Trigonal Hf5Al2N3 from first principles

The starting structure is a calculated one, made by putting other elements into a structure from the Materials Project or the Crystallography Open Database and relaxing it with the learned potential PET-OMat.

How was it computed?
r2SCAN: meta-GGA DFT (our DFT code), gave the structure
PBEsol: plane-wave DFT (our DFT code), relaxed for itself
PET-MAD-S 1.6: machine-learned potential, relaxed for itself

Computing times, on virtual CPUs of a shared AMD EPYC server
Method | k-points | One run
r2SCAN (our DFT code) | 12×12×12 | 2.4 min on 2 CPUs
r2SCAN (VASP) | 12×12×12 | not given
PBEsol (our DFT code) | 12×12×12 | 3.3 min on 1 CPU
HSE06 (our DFT code) | 11×11×11 | 75 s on 16 CPUs
HSE03 (our DFT code) | 11×11×11 | 73 s on 16 CPUs
PET-MAD-S 1.6 | n/a | under 1 s on 1 CPU
One run is the wall time to compute the 10-atom cell from scratch, at fixed geometry with those k-points, plus any analysis of its bands, orbitals and charges, which differs between methods.

The density of states is a broadened average over interpolated bands, and can be 20% or more from the value at the Fermi level itself. The k-mesh alone can make changes of about 3% in the density of states, so its trend here is hardly resolved.

Where are the atoms?
The crystal is trigonal (R-3m). Its primitive cell in fractional coordinates:
a, b, c = 3.175, 3.175, 17.051 Å; α, β, γ = 95.34°, 90°, 120°
N 0.5 0 0.5
N 0.6415 0.283 0.9245
N 0.3585 0.717 0.0755
Al 0.9036 0.8073 0.7109
Al 0.0964 0.1927 0.2891
Hf 0 0 0
Hf 0.8082 0.6164 0.4247
Hf 0.1918 0.3836 0.5753
Hf 0.7185 0.4371 0.1556
Hf 0.2815 0.5629 0.8444

What is known of its stability?
At 0 K, PBEsol finds no imaginary vibration at the zone centre.

What does the calculation predict?
Formation energy (eV/atom): r2SCAN gives −1.317, PBEsol gives −1.306, PET-MAD-S 1.6 gives −1.319
Volume per atom (Å³): r2SCAN gives 14.80, PBEsol gives 14.58, PET-MAD-S 1.6 gives 14.81
Bulk modulus (GPa): PBEsol gives 180, PET-MAD-S 1.6 gives 160
Density of states at E_F (states/eV per atom): r2SCAN gives 0.32, PBEsol gives 0.34

It has no band gap in r2SCAN, and the states at the Fermi level are mainly Hf d. It has none in HSE06 or HSE03 either.